Computed properties of Ni2InAl2 (P-3m1)

This crystal was modelled from Ni2InGa2 (P-3m1) by replacing Ga by Al.

We optimised the atoms and lattice with plane-wave r2SCAN in our DFT code, keeping the symmetry. For comparison we relaxed it with PBEsol (our DFT code).

Computing times, on virtual CPUs of a shared AMD EPYC server
Method | k-points | One run
r2SCAN (our DFT code) | 10×10×8 | 32 s on 1 CPU
PBEsol (our DFT code) | 10×10×8 | 31 s on 1 CPU
HLE17 (VASP) | 10×10×8 | not given
r2SCAN+rVV10 (our DFT code) | 10×10×8 | 19 s on 1 CPU
HSE06 (our DFT code) | 8×8×7 | 32 s on 4 CPUs
HSE12s (our DFT code) | 8×8×7 | 32 s on 4 CPUs
PBEsol+DMFT (w2dynamics) | 12×12×10 | not given
One run is the wall time to compute the 5-atom cell from scratch, at fixed geometry with those k-points, plus any analysis of its bands, orbitals and charges, which differs between methods. DMFT's k-points and times are for primitive cells, which can have fewer atoms, and one run covers its bands and all the iterations of its loop.

The properties listed below are for a state with no moment on Ni. The plasma energy is the unscreened one, from the bands' slopes on the Fermi surface, which was sampled on a fine grid of its own, and not on the k-mesh. It is not the plasmon's energy, which is shifted by transitions between bands. Among metals that have been measured, Drude fits to optical data mostly come within 10% of such values for simple and noble metals. They are up to about 40% lower for transition metals and their compounds, and lower still for strongly correlated ones. The mean over directions is a root mean square. The resistivity is only the part that phonons cause in a perfect, ordered crystal, by the Boltzmann equation with harmonic phonons and no thermal expansion. In tests, half of 74 compounds measured 1.1 to 2 times r2SCAN's value, or 1.2 to 2.1 times PBEsol's, in part from their defects. A quarter measured more, carbides often several times as much, and a few about a third less than was computed. The mean over directions is the inverse of the mean conductivity, and is near a polycrystal's value.

Property | Method and value
Formation energy (eV/atom) | r2SCAN gives −0.410, PBEsol gives −0.399
Volume per atom (Å³) | r2SCAN gives 15.03, PBEsol gives 14.93
Resistivity from phonons at 300 K (mean over directions), in μΩ cm | r2SCAN gives 6.34, PBEsol gives 6.44
Drude plasma energy (mean over directions), in eV | r2SCAN gives 5.32, PBEsol gives 5.34

It has no band gap in r2SCAN. It has none in HSE06 or HSE12s either. Dynamical mean-field theory (PBEsol+DMFT in w2dynamics; U = 8.5 eV and J = 0.93 eV on Ni d) describes the paramagnet at 600 K. Such results depend on U and J. The paramagnet is a Fermi liquid. It has a mass enhancement of 1.1 and no large unscreened d moment.

At 0 K, r2SCAN finds no imaginary vibration in a supercell of 240 atoms.

The crystal is trigonal (P-3m1). Its primitive cell in POSCAR format:
Ni2InAl2
1.0
4.2069 0 0
-2.1035 3.6433 0
0 0 4.9031
Ni Al In
2 2 1
Direct
0.3333 0.6667 0.1563
0.6667 0.3333 0.8437
0.3333 0.6667 0.6449
0.6667 0.3333 0.3551
0 0 0